CdBe3SSe3 (R3m)

This crystal was built from CdZn3SSe3 (R3m; itself made from CdZn3Se4 by substitution) by replacing Zn by Be.

How was it computed?
LDA: plane-wave DFT (VASP), gave the structure
G0W0@PBE: many-body GW (VASP), at the LDA geometry
PET-OMAD-S+D3(BJ): machine-learned potential, relaxed for itself

Computing times, on virtual CPUs of a shared server
Method | k-points | One run
LDA (VASP) | 5×5×5 | not given
GLLB-SC (GPAW) | 5×5×5 | 27 s on 2 CPUs
PBE0@PBE (GPAW) | 3×3×3 | 28 s on 2 CPUs
G0W0@PBE (VASP) | 2×2×2 | not given
PET-OMAD-S+D3(BJ) | n/a | under 1 s on 1 CPU
One run is the wall time to compute the 8-atom cell from scratch, at fixed geometry with those k-points, plus any analysis of its bands, orbitals and charges, which differs between methods.

The G0W0@PBE gap is rough, as its k-mesh is coarse. The formation energy's elemental references include the S8 molecule.

What does the calculation predict?
Property | Method and value
Band gap (eV) | LDA gives 2.47, G0W0@PBE gives 3.60
Formation energy (eV/atom) | LDA gives −0.738, PET-OMAD-S+D3(BJ) gives −0.703
Volume per atom (Å³) | LDA gives 18.31, PET-OMAD-S+D3(BJ) gives 18.17
Mean static permittivity | LDA gives 8.8
Bulk modulus (GPa) | LDA gives 79, PET-OMAD-S+D3(BJ) gives 77
Harmonic-mean electron mass (m_e) | LDA gives 0.687

In LDA the gap is direct; the valence edge is mainly Se p. PBE in the program Quantum ESPRESSO disagrees on the harmonic-mean electron mass, giving 0.283 m_e.

What is known of its stability?
At 0 K, LDA finds no imaginary vibration at the zone centre.

Where are the atoms?
data_CdBe3SSe3
_symmetry_space_group_name_H-M 'R3m'
_symmetry_Int_Tables_number 160
_cell_length_a 7.437
_cell_length_b 7.437
_cell_length_c 9.172
_cell_angle_alpha 90
_cell_angle_beta 90
_cell_angle_gamma 120
loop_
_atom_site_label
_atom_site_fract_x
_atom_site_fract_y
_atom_site_fract_z
S1 0 0 0.7253
Be1 0.5045 0.0091 0.0023
Se1 0.1812 0.3623 0.0923
Cd1 0 0 0.9909